Relaxed structures: Hf3GeO8

In Hf3GeO8, every Ge atom was replaced by Ti, Nb or Sn. Each began in the structure of Hf3GeO8, and the atoms and the lattice relaxed within its symmetry.

Hf3NbO8 (P4/mmm), unstable to distortion according to a learned potential, relaxed in PBE:
{"group": "P4/mmm", "cell": {"a": 3.594, "c": 10.114}, "sites": [["Hf", "1a", 0, 0, 0], ["Hf", "2h", 0.5, 0.5, 0.2522], ["Nb", "1b", 0, 0, 0.5], ["O", "4i", 0, 0.5, 0.1261], ["O", "4i", 0, 0.5, 0.3781]]}

Hf3SnO8 (P4/mmm), held on the lattice of Hf3GeO8, relaxed in PBE:
{"group": "P4/mmm", "cell": {"a": 3.57, "c": 10.094}, "sites": [["Hf", "1a", 0, 0, 0], ["Hf", "2h", 0.5, 0.5, 0.249], ["O", "4i", 0, 0.5, 0.1246], ["O", "4i", 0, 0.5, 0.3742], ["Sn", "1b", 0, 0, 0.5]]}
